Tetragonal NaAgSi2 from first principles

This crystal was modelled from RbAgC2 (P4/mmm) by replacing C by Si, then replacing Rb by Na.

How was it computed?
r2SCAN: meta-GGA DFT (our DFT code), gave the structure
HISS+SOC: hybrid DFT (our DFT code), relaxed for itself
PBEsol: plane-wave DFT (our DFT code), relaxed for itself
PET-OMAD-S: machine-learned potential, relaxed for itself

Computing times, on virtual CPUs of a shared AMD EPYC server
Method | k-points | One run
r2SCAN (our DFT code) | 5×5×4 | 20 s on 1 CPU
PBEsol (our DFT code) | 5×5×4 | 16 s on 1 CPU
MS-B86bl (VASP) | 5×5×4 | not given
r2SCAN+SOC (VASP) | 5×5×4 | not given
HSE06 (our DFT code) | 4×4×3 | 32 s on 1 CPU
HISS+SOC (our DFT code) | 4×4×3 | 94 s on 2 CPUs
PET-OMAD-S | n/a | under 1 s on 1 CPU
One run is the wall time to compute the 4-atom cell from scratch, at fixed geometry with those k-points, plus any analysis of its bands, orbitals and charges, which differs between methods. Semilocal runs correct the energies, forces and stresses of HSE06 (our DFT code) and HISS+SOC (our DFT code) for a coarse k-mesh, and a single run's time leaves them out.

A machine-learned potential finds that this structure, once disturbed, distorts and gains at least 485 meV per atom. HISS is a doubly range-separated hybrid on PBE, with exact exchange only at middle range.

Where are the atoms?
The crystal is tetragonal (P4/mmm). Its primitive cell in POSCAR format:
NaAgSi2
1.0
4.4317 0 0
0 4.4317 0
0 0 6.8387
Si Na Ag
2 1 1
Direct
0.5 0.5 0.1519
0.5 0.5 0.8481
0 0 0
0.5 0.5 0.5

Na has 8 Si at 3.30 Å.

What does the calculation predict?
Method | Band gap (eV) | Formation energy (eV/atom) | Volume per atom (Å³) | Highest TO phonon at Γ (cm⁻¹)
r2SCAN | 0.00 | 0.624 | 33.58 | n/a
HISS+SOC | 0.17 | n/a | 35.09 | n/a
PBEsol | 0.00 | 0.674 | 31.14 | 626
PET-OMAD-S | n/a | 0.663 | 31.23 | 628

It has no band gap in r2SCAN. Local-orbital LDA in the program SIESTA disagrees on the volume per atom, giving 25.00 Å³. LDA in the program VASP disagrees on the volume per atom, giving 25.15 Å³.

What is known of its stability?
At 0 K, PBEsol finds it unstable against strain. In r2SCAN it is unstable against its elements.